Sm2Fe6Si3 (Amm2)

The starting structure is that of La2Zn6Ge3 (P-62m), with La replaced by Sm, Zn replaced by Fe, and Ge replaced by Si.

Method
VASP relaxed the atoms and the lattice in PBE, with PBE PAW potentials (Si, Fe_pv, Sm_3), a 520 eV cutoff, Gaussian smearing of 0.1 eV and 7×4×2 k-points along the computed cell's own vectors. The spins are collinear and spin–orbit coupling is left out, so no moment has an orbital part. An atom's moment is the part within a sphere round it, so the atoms' moments needn't add up to the cell's. In a test, such moments on V to Ni lay typically 0.2 to 0.4 μB from measured ordered moments. In a test, a search of spin orders like the one below ended with antiparallel spins for three in four known antiferromagnets, and with parallel ones for seven in eight ferromagnets.

Computing times, on virtual CPUs of a shared Intel Xeon server
Method | k-points | Work | Runs | Total CPU time
PBE (VASP) | 7×4×2 | 1 cell of 22 atoms, relaxed | 9 | 19 h
A total includes any relaxation, mostly from another method's geometry, and further runs for band edges, spin states, other properties or references, whose cells and meshes can differ.

The relaxed crystal lies within 0.1 Å of the higher symmetry P-62m. In a test of crystals so near a higher symmetry, about one in twenty had stopped over 1 meV per atom short of its minimum. The 4f electrons of Sm are frozen in the core, as in Sm³⁺, so no computed moment includes theirs. By Hund's rules the free ion has 0.71 μB, from spin and orbit together, and a crystal's field can lower that. The PBE formation energy is against the pure elements, each relaxed by the same method, and has no fitted corrections. In a test on known compounds, such values lay typically 0.05 eV per atom from measured enthalpies, and over 0.18 in one case of ten. It doesn't show whether the crystal is stable against other compounds.

Results
Net spin moment of the 22-atom cell, without the 4f electrons of Sm: PBE gives 0.00 μB
Formation energy: PBE gives −0.336 eV/atom
Volume: PBE gives 15.49 Å³ per atom

In PBE the state given has antiparallel spins that cancel, and no gap or one of under 0.1 eV. Its spins started with sizes of 3 μB on Fe. The cell was doubled to hold this order. The crystal was first relaxed from a start with parallel spins, and two other patterns of signs were then tried at that geometry. The lower lay 4 meV per atom of Fe below the first state, so it was relaxed in its turn and is the one given. The first had parallel spins, with a net moment of 22.61 μB for this cell. So small a difference leaves the true order open. The relaxation kept the symmetry of the atoms and their starting spins. Any distortions of under 0.02 Å were then averaged out. The crystal started in the space group P-62m and ended in Amm2. That change may belong to this one state at 0 K, and need not be seen in a sample.

Structure
The crystal is orthorhombic (Amm2). Its 22-atom cell in JSON:
{"lattice_angstrom": [[0.0, 0.0, 4.0793], [6.9598, 0.0, 0.0], [0.0, 12.0068, 0.0]], "species": ["Si", "Si", "Si", "Si", "Si", "Si", "Fe", "Fe", "Fe", "Fe", "Fe", "Fe", "Fe", "Fe", "Fe", "Fe", "Fe", "Fe", "Sm", "Sm", "Sm", "Sm"], "fractional": [[0.5, 0.3898, 0.0], [0.5, 0.3046, 0.3039], [0.5, 0.8046, 0.1961], [0.5, 0.8898, 0.5], [0.5, 0.8046, 0.8039], [0.5, 0.3046, 0.6961], [0.5, 0.7592, 0.0], [0.5, 0.6198, 0.3794], [0.0, 0.1927, 0.0], [0.0, 0.4033, 0.4029], [0.5, 0.1198, 0.1206], [0.0, 0.9033, 0.0971], [0.5, 0.2592, 0.5], [0.5, 0.1198, 0.8794], [0.0, 0.6927, 0.5], [0.0, 0.9033, 0.9029], [0.5, 0.6198, 0.6206], [0.0, 0.4033, 0.5971], [0.0, 0.5013, 0.1659], [0.0, 0.0013, 0.3341], [0.0, 0.0013, 0.6659], [0.0, 0.5013, 0.8341]]}

Spin moments in μB, without the 4f electrons of Sm, in the same order of atoms:
PBE: −0.09 0.05 −0.05 0.09 −0.05 0.05 2.00 −2.04 1.98 −2.02 2.04 2.02 −2.00 2.04 −1.98 2.02 −2.04 −2.02 −0.04 0.04 0.04 −0.04